Monoclinic Sr4VFe8O17 from first principles

The starting structure is that of Ca4Fe9O17 (C2), with the Fe on one of its sites replaced by V, and Ca replaced by Sr.

VASP relaxed the atoms and the lattice in PBE+U, with PBE PAW potentials (O, V_pv, Fe_pv, Sr_sv), a 520 eV cutoff, Gaussian smearing of 0.05 eV, U = 3.25 eV on V d, U = 5.3 eV on Fe d and 4×4×2 k-points along the computed cell's own vectors. r2SCAN was run once at that geometry, with no U, from the same starting spins. The spins are collinear and spin–orbit coupling is left out, so no moment has an orbital part. An atom's moment is the part within a sphere round it, so the atoms' moments needn't add up to the cell's. In a test, such moments on V to Ni lay typically 0.2 to 0.4 μB from measured ordered moments. In a test, a search of spin orders like the one below ended with antiparallel spins for three in four known antiferromagnets, and with parallel ones for seven in eight ferromagnets.

Computing times, on virtual CPUs of a shared server
Method | k-points | Work | Runs | Total CPU time
PBE+U (VASP) | 4×4×2 | 1 cell of 30 atoms, relaxed | 13 | 25 h
r2SCAN (VASP) | 4×4×2 | 1 cell of 30 atoms, fixed geometry | 1 | 2.3 h
A total includes any relaxation, mostly from another method's geometry, and further runs for band edges, spin states, other properties or references, whose cells and meshes can differ.

In a metal, r2SCAN tends to overstate moments. The PBE+U formation energy is against the pure elements, each relaxed by the same method but with no U on V or Fe. It includes the fitted corrections of Wang et al. (2021) that the Materials Project uses: −0.687 eV for each O, −1.700 eV for each V and −2.256 eV for each Fe. In a test on known compounds, such values lay typically 0.05 eV per atom from measured enthalpies, and over 0.18 in one case of ten. It doesn't show whether the crystal is stable against other compounds.

Property | Method and value
Net spin moment of the 30-atom cell | PBE+U gives 17.00 μB, r2SCAN gives 16.99 μB
Formation energy | PBE+U gives −2.148 eV/atom
Volume | PBE+U gives 13.04 Å³ per atom

In PBE+U the state given has antiparallel spins that don't cancel, and no gap or one of under 0.1 eV. Its spins started with sizes of 3 μB on V and 5 μB on Fe. The crystal was first relaxed from a start with parallel spins, and two other patterns of signs were then tried at that geometry. The lower lay 49 meV per atom of Fe or V below the first state, so it was relaxed in its turn and is the one given. The first had parallel spins, with a net moment of 41.00 μB for this cell. An order that wasn't tried may lie lower. The relaxation kept the symmetry of the atoms and their starting spins. Any distortions of under 0.02 Å were then averaged out.

The crystal is monoclinic (C2). Its 30-atom cell in POSCAR format:
Sr4VFe8O17
1.0
5.3798 -3.0949 -0.0046
5.3798 3.0949 -0.0046
-1.7826 0 11.7527
O V Fe Sr
17 1 8 4
Direct
0.8263 0.8474 0.9734
0.1526 0.1737 0.0266
0.8531 0.1456 0.8235
0.8544 0.1469 0.1765
0.1465 0.4152 0.8296
0.5848 0.8535 0.1704
0.417 0.8549 0.8305
0.1451 0.583 0.1695
0.5161 0.4839 0
0.5989 0.0953 0.5883
0.9047 0.4011 0.4117
0.096 0.6067 0.589
0.3933 0.904 0.411
0.9009 0.9008 0.4008
0.0992 0.0991 0.5992
0.4047 0.3985 0.4112
0.6015 0.5953 0.5888
0.841 0.159 0
0.5029 0.8384 0.0002
0.1616 0.4971 0.9998
0.1303 0.1284 0.771
0.8716 0.8697 0.229
0.747 0.7508 0.4911
0.2492 0.253 0.5089
0.2529 0.7471 0.5
0.7485 0.2515 0.5
0.4593 0.4622 0.7546
0.5378 0.5407 0.2454
0.206 0.2064 0.2425
0.7936 0.794 0.7575

Spin moments in μB, in the same order of atoms:
PBE+U: 0.12 0.12 −0.15 −0.15 −0.09 −0.09 −0.09 −0.09 0.13 0.27 0.27 0.27 0.27 0.15 0.15 0.29 0.29 −1.81 3.99 3.99 −4.16 −4.16 4.29 4.29 4.29 4.29 0.00 0.00 0.00 0.00
r2SCAN: 0.19 0.19 −0.19 −0.19 −0.08 −0.08 −0.08 −0.08 0.16 0.33 0.33 0.32 0.32 0.13 0.13 0.35 0.35 −1.61 3.85 3.85 −3.92 −3.92 4.08 4.08 4.10 4.10 −0.01 −0.01 0.00 0.00